Relaxed structures: TaCu

The outermost plane of Cu on both faces of a (101) film of TaCu was replaced by Al, Ni or Ag. The film has 16 atoms in its cell. They relaxed, at the in-plane lattice that an earlier step gave it.

A (101) film of TaCu, about 10 Å thick ({221} on the underlying cubic axes), relaxed in PBEsol:
16
Lattice="8.0517 0 0 0 2.7807 0 0 0 22.6541" pbc="T T F"
Cu 2.638 1.39 6.637
Ta 0.383 0 7.232
Ta 6.054 1.39 7.669
Cu 3.786 0 8.286
Cu 1.83 1.39 9.09
Ta 7.686 0 9.84
Ta 5.066 1.39 10.247
Cu 2.792 0 10.869
Cu 0.938 1.39 11.785
Ta 6.716 0 12.407
Ta 4.096 1.39 12.815
Cu 1.9 0 13.564
Cu 7.995 1.39 14.369
Ta 5.727 0 14.985
Ta 3.347 1.39 15.423
Cu 1.092 0 16.017

A (101) film of TaCu, about 10 Å thick ({221} on the underlying cubic axes), relaxed in r2SCAN:
16
Lattice="8.0517 0 0 0 2.7807 0 0 0 22.6541" pbc="T T F"
Cu 2.662 1.39 6.581
Ta 0.399 0 7.195
Ta 6.071 1.39 7.632
Cu 3.795 0 8.24
Cu 1.855 1.39 9.066
Ta 7.699 0 9.826
Ta 5.066 1.39 10.236
Cu 2.784 0 10.858
Cu 0.946 1.39 11.796
Ta 6.716 0 12.418
Ta 4.083 1.39 12.828
Cu 1.875 0 13.589
Cu 7.986 1.39 14.414
Ta 5.711 0 15.022
Ta 3.331 1.39 15.459
Cu 1.068 0 16.073

A (101) film of TaCu, about 10 Å thick ({221} on the underlying cubic axes), with Al for the outermost Cu, relaxed in PBEsol:
16
Lattice="8.0517 0 0 0 2.7807 0 0 0 22.3815" pbc="T T F"
Al 2.735 1.39 6.325
Ta 0.377 0 7.07
Ta 6.068 1.39 7.536
Cu 3.81 0 8.097
Cu 1.857 1.39 8.888
Ta 7.717 0 9.72
Ta 5.081 1.39 10.112
Cu 2.775 0 10.716
Cu 0.955 1.39 11.665
Ta 6.701 0 12.27
Ta 4.065 1.39 12.662
Cu 1.873 0 13.493
Cu 7.972 1.39 14.284
Ta 5.713 0 14.846
Ta 3.353 1.39 15.312
Al 0.995 0 16.057

A (101) film of TaCu, about 10 Å thick ({221} on the underlying cubic axes), with Al for the outermost Cu, relaxed in r2SCAN:
16
Lattice="8.0517 0 0 0 2.7807 0 0 0 22.3815" pbc="T T F"
Al 2.752 1.39 6.258
Ta 0.406 0 7.027
Ta 6.096 1.39 7.502
Cu 3.827 0 8.029
Cu 1.889 1.39 8.851
Ta 7.736 0 9.711
Ta 5.081 1.39 10.095
Cu 2.762 0 10.698
Cu 0.968 1.39 11.683
Ta 6.7 0 12.286
Ta 4.045 1.39 12.67
Cu 1.841 0 13.531
Cu 7.954 1.39 14.352
Ta 5.685 0 14.879
Ta 3.324 1.39 15.355
Al 0.978 0 16.123

A (101) film of TaCu, about 10 Å thick ({221} on the underlying cubic axes), with Ni for the outermost Cu, relaxed in PBEsol:
16
Lattice="8.0517 0 0 0 2.7807 0 0 0 22.3815" pbc="T T F"
Ni 2.488 1.39 6.52
Ta 0.466 0 7.084
Ta 6.109 1.39 7.556
Cu 3.798 0 8.079
Cu 1.859 1.39 8.945
Ta 7.699 0 9.72
Ta 5.063 1.39 10.098
Cu 2.785 0 10.731
Cu 0.945 1.39 11.651
Ta 6.718 0 12.284
Ta 4.083 1.39 12.661
Cu 1.871 0 13.436
Cu 7.983 1.39 14.303
Ta 5.673 0 14.825
Ta 3.263 1.39 15.298
Ni 1.242 0 15.862

A (101) film of TaCu, about 10 Å thick ({221} on the underlying cubic axes), with Ni for the outermost Cu, relaxed in r2SCAN:
16
Lattice="8.0517 0 0 0 2.7807 0 0 0 22.3815" pbc="T T F"
Ni 2.505 1.39 6.463
Ta 0.483 0 7.046
Ta 6.123 1.39 7.519
Cu 3.803 0 8.033
Cu 1.88 1.39 8.919
Ta 7.709 0 9.708
Ta 5.064 1.39 10.086
Cu 2.777 0 10.718
Cu 0.953 1.39 11.664
Ta 6.718 0 12.295
Ta 4.072 1.39 12.673
Cu 1.85 0 13.463
Cu 7.978 1.39 14.348
Ta 5.658 0 14.862
Ta 3.247 1.39 15.335
Ni 1.225 0 15.918

A (101) film of TaCu, about 10 Å thick ({221} on the underlying cubic axes), with Ag for the outermost Cu, relaxed in PBEsol:
16
Lattice="8.0517 0 0 0 2.7807 0 0 0 22.3815" pbc="T T F"
Ag 2.776 1.39 6.219
Ta 0.344 0 7.099
Ta 6.043 1.39 7.524
Cu 3.784 0 8.189
Cu 1.817 1.39 8.933
Ta 7.684 0 9.703
Ta 5.067 1.39 10.113
Cu 2.786 0 10.721
Cu 0.944 1.39 11.66
Ta 6.714 0 12.268
Ta 4.098 1.39 12.678
Cu 1.913 0 13.449
Cu 7.998 1.39 14.192
Ta 5.739 0 14.858
Ta 3.386 1.39 15.283
Ag 0.954 0 16.162

A (101) film of TaCu, about 10 Å thick ({221} on the underlying cubic axes), with Ag for the outermost Cu, relaxed in r2SCAN:
16
Lattice="8.0517 0 0 0 2.7807 0 0 0 22.3815" pbc="T T F"
Ag 2.803 1.39 6.13
Ta 0.364 0 7.068
Ta 6.065 1.39 7.49
Cu 3.794 0 8.136
Cu 1.845 1.39 8.911
Ta 7.698 0 9.693
Ta 5.067 1.39 10.1
Cu 2.779 0 10.71
Cu 0.951 1.39 11.671
Ta 6.715 0 12.281
Ta 4.084 1.39 12.689
Cu 1.885 0 13.47
Cu 7.987 1.39 14.245
Ta 5.716 0 14.891
Ta 3.366 1.39 15.313
Ag 0.927 0 16.252
